Relaxed structures: TiO2

Biaxial strain was applied to TiO2 in the (001) plane. Positive strain is tensile. The atoms and the rest of the lattice relaxed, so that the only stress is the imposed one.

TiO2 (Fd-3m), -2.4% biaxial strain in the (001) plane, relaxed in PBEsol (VASP):
{"group": "I4_1/amd", "origin": 2, "cell": {"a": 5.758, "c": 8.653}, "sites": [["O", "8c", 0, 0, 0], ["Ti", "4a", 0, 0.25, 0.875]]}

TiO2 (Fd-3m), -1.2% biaxial strain in the (001) plane, relaxed in PBEsol (VASP):
{"group": "I4_1/amd", "origin": 2, "cell": {"a": 5.829, "c": 8.5}, "sites": [["O", "8c", 0, 0, 0], ["Ti", "4a", 0, 0.25, 0.875]]}

TiO2 (Fd-3m), +1.2% biaxial strain in the (001) plane, relaxed in PBEsol (VASP):
{"group": "I4_1/amd", "origin": 2, "cell": {"a": 5.971, "c": 8.186}, "sites": [["O", "8c", 0, 0, 0], ["Ti", "4a", 0, 0.25, 0.875]]}

TiO2 (Fd-3m), +2.4% biaxial strain in the (001) plane, relaxed in PBEsol (VASP):
{"group": "I4_1/amd", "origin": 2, "cell": {"a": 6.042, "c": 8.025}, "sites": [["O", "8c", 0, 0, 0], ["Ti", "4a", 0, 0.25, 0.875]]}

TiO2 (Fd-3m), +2.4% biaxial strain in the (001) plane, other dimensions held, relaxed in PBEsol (VASP):
{"group": "I4_1/amd", "origin": 2, "cell": {"a": 6.042, "c": 8.344}, "sites": [["O", "8c", 0, 0, 0], ["Ti", "4a", 0, 0.25, 0.875]]}
